Relaxed structures: TiPdSi

Superlattices of TiPdSi and TiPdGe were built with (001) interfaces. Each has n planes of Si and then n of Ge, and n was varied. Each stands free: its atoms and lattice relaxed, so the two kinds of layer share one in-plane lattice. The two pure crystals are given unstrained, in the same structure.

Ti2Pd2SiGe (P21/m), 2 + 2 superlattice, relaxed in PBEsol:
{"group": "P2_1/m", "cell": {"a": 6.312, "b": 3.785, "c": 7.439, "beta": 90.6}, "sites": [["Ge", "2e", 0.2532, 0.75, 0.3732], ["Pd", "2e", 0.1461, 0.25, 0.5682], ["Pd", "2e", 0.3559, 0.75, 0.0551], ["Si", "2e", 0.2521, 0.25, 0.8763], ["Ti", "2e", 0.0309, 0.25, 0.1761], ["Ti", "2e", 0.4663, 0.75, 0.6832]]}

Ti2Pd2SiGe (Pmc21), 4 + 4 superlattice, relaxed in PBEsol:
{"group": "Pmc2_1", "cell": {"a": 3.787, "b": 14.876, "c": 6.308}, "sites": [["Ge", "2a", 0, 0.0632, 0.2416], ["Ge", "2b", 0.5, 0.1905, 0.753], ["Pd", "2a", 0, 0.0959, 0.64], ["Pd", "2a", 0, 0.407, 0.1501], ["Pd", "2b", 0.5, 0.1609, 0.3501], ["Pd", "2b", 0.5, 0.3495, 0.8595], ["Si", "2a", 0, 0.4386, 0.7569], ["Si", "2b", 0.5, 0.3152, 0.2486], ["Ti", "2a", 0, 0.2187, 0.0338], ["Ti", "2a", 0, 0.2885, 0.5311], ["Ti", "2b", 0.5, 0.0343, 0.9613], ["Ti", "2b", 0.5, 0.4642, 0.4739]]}

TiPdGe (Pnma), relaxed in r2SCAN:
{"group": "Pnma", "cell": {"a": 6.396, "b": 3.844, "c": 7.55}, "sites": [["Ge", "4c", 0.243, 0.25, 0.124], ["Pd", "4c", 0.1431, 0.25, 0.4384], ["Ti", "4c", 0.0346, 0.25, 0.8167]]}

TiPdGe (Pnma), relaxed in PBEsol:
{"group": "Pnma", "cell": {"a": 6.327, "b": 3.831, "c": 7.509}, "sites": [["Ge", "4c", 0.243, 0.25, 0.1241], ["Pd", "4c", 0.144, 0.25, 0.4392], ["Ti", "4c", 0.035, 0.25, 0.8163]]}
